Relaxed structures: Mg3Zn4O7

One point defect at a time was put into Mg3Zn4O7: Zn vacancy (site 1 of 2); Mg-on-Zn antisite (site 1 of 2). The perfect cell has 42 atoms. Its lattice was held, and the atoms relaxed.

A neutral Zn vacancy (site 1 of 2) in Mg3Zn4O7 (C2/m), 42-atom cell, spin-polarized, relaxed in r2SCAN:
41
Lattice="-2.7481 0 6.8045 6.5317 -4.5066 0.0021 6.5317 4.5066 0.0021" pbc="T T T"
O 6.35 -1.502 0.036
O 0.017 0.009 0.019
O 6.548 1.493 0.021
Zn 4.419 -1.502 0.509
Zn 10.932 -0.024 0.47
Zn 4.401 1.526 0.468
O 2.436 -1.502 0.994
O 8.947 0.081 1.078
O 2.415 1.421 1.076
Zn 6.904 -2.974 1.444
Zn 6.904 -0.031 1.444
Zn 6.884 3.004 1.469
O 4.81 -3.004 1.964
O 4.81 -0.001 1.964
O 4.796 3.004 1.951
Mg 9.241 -1.502 2.358
Mg 2.741 -0.01 2.457
Mg 9.272 1.512 2.46
O 0.691 -0.028 2.946
O 7.223 1.53 2.948
O 7.225 -1.502 2.95
Mg 11.686 -0.007 3.375
Mg 5.154 1.509 3.373
Mg 5.186 -1.502 3.471
O 3.093 -1.502 3.876
O 9.614 -0.003 3.863
O 3.082 1.505 3.861
Mg 1.035 -1.502 4.407
Mg 7.551 -0.018 4.41
Mg 1.019 1.521 4.408
O 5.496 -3.085 4.75
O 5.496 0.08 4.75
O 5.465 3.004 4.841
Zn 3.491 3.004 5.299
Zn 3.533 -2.97 5.351
Zn 3.533 -0.035 5.351
O 8.101 -1.502 5.793
O 1.357 0.011 5.811
O 7.889 1.492 5.813
Zn -0.688 0.129 6.309
Zn 5.844 1.373 6.311

A neutral Zn vacancy (site 1 of 2) in Mg3Zn4O7 (C2/m), 42-atom cell, spin-polarized, relaxed in PBEsol:
41
Lattice="-2.7504 0 6.8005 6.5373 -4.5117 0.0021 6.5373 4.5117 0.0021" pbc="T T T"
O 6.365 -1.504 0.029
O 0.015 0.013 0.025
O 6.552 1.491 0.027
Zn 4.428 -1.504 0.509
Zn 10.942 -0.027 0.467
Zn 4.404 1.531 0.465
O 2.429 -1.504 0.98
O 8.952 0.084 1.07
O 2.415 1.42 1.067
Zn 6.907 -2.976 1.442
Zn 6.907 -0.032 1.442
Zn 6.887 3.008 1.47
O 4.818 -3.01 1.961
O 4.818 0.002 1.961
O 4.799 3.008 1.951
Mg 9.247 -1.504 2.35
Mg 2.741 -0.012 2.449
Mg 9.279 1.515 2.452
O 7.23 -1.504 2.948
O 0.691 -0.028 2.943
O 7.228 1.532 2.945
Mg 11.694 -0.009 3.374
Mg 5.157 1.513 3.371
Mg 5.188 -1.504 3.468
O 3.097 -1.504 3.872
O 9.622 0.002 3.86
O 3.085 1.502 3.858
Mg 1.038 -1.504 4.409
Mg 7.562 -0.022 4.418
Mg 1.024 1.526 4.416
O 5.499 -3.092 4.753
O 5.499 0.084 4.753
O 5.481 3.008 4.846
Zn 3.535 -2.975 5.348
Zn 3.535 -0.033 5.348
Zn 3.492 3.008 5.295
O 8.103 -1.504 5.801
O 1.366 0.013 5.809
O 7.904 1.49 5.811
Zn -0.69 0.117 6.307
Zn 5.847 1.387 6.309

A neutral Zn vacancy (site 1 of 2) in Mg3Zn4O7 (C2/m), 42-atom cell, spin-polarized, relaxed in r2SCAN+D3(BJ)-ATM:
41
Lattice="-2.74 0 6.7863 6.5164 -4.4955 0.0037 6.5164 4.4955 0.0037" pbc="T T T"
O 6.342 -1.499 0.037
O 0.014 0.008 0.019
O 6.53 1.49 0.022
Zn 4.411 -1.499 0.509
Zn 10.906 -0.025 0.471
Zn 4.39 1.523 0.468
O 2.427 -1.499 0.989
O 8.926 0.08 1.074
O 2.409 1.419 1.071
Zn 6.889 -2.966 1.441
Zn 6.889 -0.031 1.441
Zn 6.867 2.997 1.468
O 4.785 2.997 1.95
O 4.8 -2.997 1.961
O 4.8 0 1.961
Mg 9.22 -1.499 2.355
Mg 2.735 -0.01 2.451
Mg 9.252 1.509 2.454
O 7.209 -1.499 2.945
O 0.691 -0.026 2.939
O 7.207 1.525 2.942
Mg 11.659 -0.007 3.37
Mg 5.143 1.505 3.367
Mg 5.174 -1.499 3.463
O 3.086 -1.499 3.865
O 9.593 -0.002 3.855
O 3.076 1.501 3.852
Mg 1.034 -1.499 4.395
Mg 7.534 -0.02 4.403
Mg 1.018 1.518 4.399
O 5.484 -3.076 4.742
O 5.484 0.079 4.742
O 5.458 2.997 4.831
Zn 3.525 -2.963 5.338
Zn 3.525 -0.034 5.338
Zn 3.483 2.997 5.287
O 8.077 -1.499 5.782
O 1.359 0.01 5.795
O 7.876 1.489 5.799
Zn -0.685 0.125 6.293
Zn 5.832 1.374 6.296

A neutral Mg-on-Zn antisite (site 1 of 2) in Mg3Zn4O7 (C2/m), 42-atom cell, relaxed in r2SCAN:
42
Lattice="-2.7481 0 6.8045 6.5317 -4.5066 0.0021 6.5317 4.5066 0.0021" pbc="T T T"
O 6.528 1.505 0.002
O 6.528 4.504 0.002
Zn 4.487 -1.502 0.482
Zn 11.004 -0.001 0.49
Zn 4.472 1.504 0.488
O 2.409 -1.502 0.993
O 8.938 -0.016 0.986
O 2.406 1.518 0.984
Zn 6.864 -3.005 1.481
Zn 6.864 0 1.481
Zn 6.861 3.004 1.483
O 4.801 -3.005 1.981
O 4.801 0.001 1.981
O 4.803 3.004 1.987
Mg 9.274 -1.502 2.43
Mg 2.738 0.005 2.412
Mg 9.269 1.497 2.414
O 7.229 -1.502 2.956
O 0.696 0.003 2.955
O 7.228 1.5 2.957
Mg 5.159 -4.501 3.413
Mg 5.156 -1.502 3.4
Mg 5.159 1.497 3.413
O 3.086 -1.502 3.846
O 9.62 0 3.855
O 3.088 1.502 3.853
Mg 1.048 -1.502 4.383
Mg 7.578 0.001 4.386
Mg 1.046 1.501 4.384
O 5.519 -2.987 4.843
O 5.519 -0.017 4.843
O 5.515 3.004 4.83
Zn 3.452 -3.003 5.324
Zn 3.452 -0.001 5.324
Zn 3.438 3.004 5.333
O 7.882 -1.502 5.815
O 1.379 -0.002 5.809
O 7.91 1.504 5.811
Mg 5.838 -1.502 6.326
Zn -0.689 -0.002 6.319
Zn 5.842 1.505 6.321
O 3.801 -1.502 6.803

A neutral Mg-on-Zn antisite (site 1 of 2) in Mg3Zn4O7 (C2/m), 42-atom cell, relaxed in PBEsol:
42
Lattice="-2.7504 0 6.8005 6.5373 -4.5117 0.0021 6.5373 4.5117 0.0021" pbc="T T T"
O 6.534 1.506 0.002
O 6.534 4.51 0.002
Zn 4.493 -1.504 0.48
Zn 11.015 -0.001 0.49
Zn 4.477 1.505 0.488
O 2.408 -1.504 0.987
O 8.943 -0.015 0.984
O 2.405 1.519 0.982
Zn 6.868 -3.009 1.482
Zn 6.868 0.001 1.482
Zn 6.865 3.008 1.483
O 4.805 -3.009 1.976
O 4.805 0.001 1.976
O 4.807 3.008 1.982
Mg 9.281 -1.504 2.426
Mg 2.737 0.005 2.404
Mg 9.275 1.499 2.406
O 7.235 -1.504 2.954
O 0.696 0.002 2.953
O 7.234 1.502 2.955
Mg 5.164 -4.506 3.412
Mg 5.16 -1.504 3.396
Mg 5.164 1.498 3.412
O 3.09 -1.504 3.843
O 9.629 0 3.853
O 3.092 1.503 3.851
Mg 1.052 -1.504 4.386
Mg 7.588 0.002 4.387
Mg 1.051 1.502 4.385
O 5.524 -2.991 4.841
O 5.524 -0.017 4.841
O 5.52 3.008 4.831
Zn 3.457 -3.007 5.319
Zn 3.457 -0.001 5.319
Zn 3.442 3.008 5.33
O 7.892 -1.504 5.815
O 1.382 -0.001 5.811
O 7.919 1.505 5.813
Mg 5.84 -1.504 6.325
Zn -0.691 -0.002 6.316
Zn 5.846 1.506 6.318
O 3.8 -1.504 6.799

A neutral Mg-on-Zn antisite (site 1 of 2) in Mg3Zn4O7 (C2/m), 42-atom cell, relaxed in r2SCAN+D3(BJ)-ATM:
42
Lattice="-2.74 0 6.7863 6.5164 -4.4955 0.0037 6.5164 4.4955 0.0037" pbc="T T T"
O 6.513 1.501 0.003
O 6.513 4.493 0.003
Zn 4.476 -1.499 0.482
Zn 10.978 -0.002 0.492
Zn 4.462 1.5 0.488
O 2.403 -1.499 0.992
O 8.917 -0.016 0.986
O 2.4 1.515 0.982
Zn 6.849 -2.997 1.479
Zn 6.849 0 1.479
Zn 6.845 2.997 1.481
O 4.79 -2.998 1.978
O 4.79 0.001 1.978
O 4.792 2.997 1.983
Mg 9.253 -1.499 2.426
Mg 2.732 0.005 2.407
Mg 9.248 1.494 2.41
O 0.695 0.003 2.948
O 7.213 -1.499 2.951
O 7.212 1.496 2.951
Mg 5.148 -4.49 3.406
Mg 5.145 -1.499 3.393
Mg 5.148 1.493 3.406
O 3.08 -1.499 3.836
O 9.598 0 3.847
O 3.082 1.498 3.843
Mg 1.047 -1.499 4.372
Mg 7.561 0.001 4.376
Mg 1.045 1.498 4.373
O 5.507 -2.98 4.832
O 5.507 -0.017 4.832
O 5.504 2.997 4.818
Zn 3.445 -2.996 5.311
Zn 3.445 -0.001 5.311
Zn 3.431 2.997 5.32
O 7.865 -1.499 5.801
O 1.377 -0.002 5.794
O 7.893 1.5 5.798
Mg 5.826 -1.499 6.311
Zn -0.686 -0.002 6.302
Zn 5.83 1.501 6.306
O 3.794 -1.499 6.786
